Tetragonal In3Al2P5 from first principles

In3Al2P5 was built from In3Ga2Sb5 (P4/mmm; itself made from InSb by substitution) by replacing Sb by P, then replacing Ga by Al.

r2SCAN: meta-GGA DFT (VASP), gave the structure
PBEsol: plane-wave DFT (VASP), relaxed for itself
PET-OMat-S: machine-learned potential, relaxed for itself

Computing times, on virtual CPUs of a shared Intel Xeon server
Method | k-points | One run
r2SCAN (VASP) | 9×9×2 | 5.1 min on 1 CPU
PBEsol (VASP) | 9×9×2 | 3.1 min on 1 CPU
HSE06 (VASP) | 10×10×2 | 28 min on 16 CPUs
PET-OMat-S | n/a | under 1 s on 1 CPU
One run is the wall time to compute the 10-atom cell from scratch, at fixed geometry with those k-points, plus any analysis of its bands, orbitals and charges, which differs between methods. HSE06 (VASP) takes its exact exchange from every second k-point along each axis.

A machine-learned potential finds that this structure, once disturbed, distorts and gains at least 129 meV per atom. The formation energy's elemental references include orthorhombic P. Optical values are for the mean permittivity over polarisations, from direct transitions, broadened by 0.1 eV or more, and lack excitons, local fields and phonons. They have a k-mesh of their own (16×16×4), which can leave them a few per cent off. Free electrons have Gaussian fillings of 0.2 eV here, and an assumed damping of 0.1 eV. In tests on known metals, the reflectance of orange or red light was typically 5 points off, but up to 30 in coloured ones such as copper and gold. In tests on known crystals, the index and extinction at 193 nm were typically 0.1 off, and at times 0.6. The density of states is a broadened average over interpolated bands, and can be 20% or more from the value at the Fermi level itself.

The crystal is tetragonal (P4/mmm). Its primitive cell in fractional coordinates:
a, b, c = 3.522, 3.522, 16.555 Å; α, β, γ = 90°, 90°, 90°
Al 0 0 0.2469
Al 0 0 0.7531
In 0 0 0
In 0 0 0.4117
In 0 0 0.5883
P 0.5 0.5 0.0843
P 0.5 0.5 0.2145
P 0.5 0.5 0.5
P 0.5 0.5 0.7855
P 0.5 0.5 0.9157

Property | r2SCAN | PBEsol | PET-OMat-S
Formation energy (eV/atom) | 0.034 | 0.039 | 0.072
Volume per atom (Å³) | 20.53 | 20.10 | 21.07
Reflectance at 589 nm (%) | 45.6 | 58.9 | n/a
Refractive index at 589 nm | 3.98 | 4.13 | n/a
Extinction coefficient at 193 nm | 2.51 | 2.43 | n/a
Density of states at E_F (states/eV per atom) | 0.30 | 0.33 | n/a

It has no band gap in r2SCAN, and the states at the Fermi level are mainly P p and In p. It has none in HSE06 either.

At 0 K, PET-OMat-S finds it unstable against strain. In r2SCAN it is unstable against its elements.